Ti2NiAl3 (P63/mmc)

The starting structure is Materials Project mp-1217248.

Method
VASP relaxed the atoms and the lattice in PBE, with PBE PAW potentials (Al, Ti_pv, Ni_pv), a 520 eV cutoff, Gaussian smearing of 0.1 eV and 6×6×4 k-points along the computed cell's own vectors. The spins are collinear and spin–orbit coupling is left out, so no moment has an orbital part. An atom's moment is the part within a sphere round it, so the atoms' moments needn't add up to the cell's.

Computing times, on virtual CPUs of a shared server
Method | k-points | Work | Runs | Total CPU time
PBE (VASP) | 6×6×4 | 1 cell of 12 atoms, relaxed | 6 | 4.4 h
A total includes any relaxation, mostly from another method's geometry, and further runs for band edges, spin states, other properties or references, whose cells and meshes can differ.

The PBE formation energy is against the pure elements, each relaxed by the same method, and has no fitted corrections. In a test on known compounds, such values lay typically 0.05 eV per atom from measured enthalpies, and over 0.18 in one case of ten. It doesn't show whether the crystal is stable against other compounds.

Structure
The crystal is hexagonal (P63/mmc). Its 12-atom cell in fractional coordinates:
a, b, c = 5.134, 5.134, 7.843 Å; α, β, γ = 90°, 90°, 120°
Al 0.8319 0.1681 0.25
Al 0.8319 0.6639 0.25
Al 0.3361 0.1681 0.25
Al 0.1681 0.8319 0.75
Al 0.1681 0.3361 0.75
Al 0.6639 0.8319 0.75
Ti 0.3333 0.6667 0.4306
Ti 0.6667 0.3333 0.5694
Ti 0.6667 0.3333 0.9306
Ti 0.3333 0.6667 0.0694
Ni 0 0 0.5
Ni 0 0 0

Spin moments in μB, in the same order of atoms:
PBE: 0.00 0.00 0.00 0.00 0.00 0.00 0.00 0.00 0.00 0.00 0.00 0.00

Results
Property | Method and value
Net spin moment of the 12-atom cell | PBE gives 0.00 μB
Formation energy | PBE gives −0.476 eV/atom
Volume | PBE gives 14.92 Å³ per atom

In PBE the state given has no atom with a moment of 0.1 μB or more, and no gap or one of under 0.1 eV. Its spins started with sizes of 1.5 μB on Ni. The crystal was first relaxed from a start with parallel spins, and two other patterns of signs were then tried at that geometry. Both ended with much the same moments as the first. An order that wasn't tried may lie lower. The relaxation kept the symmetry of the atoms and their starting spins. Any distortions of under 0.02 Å were then averaged out.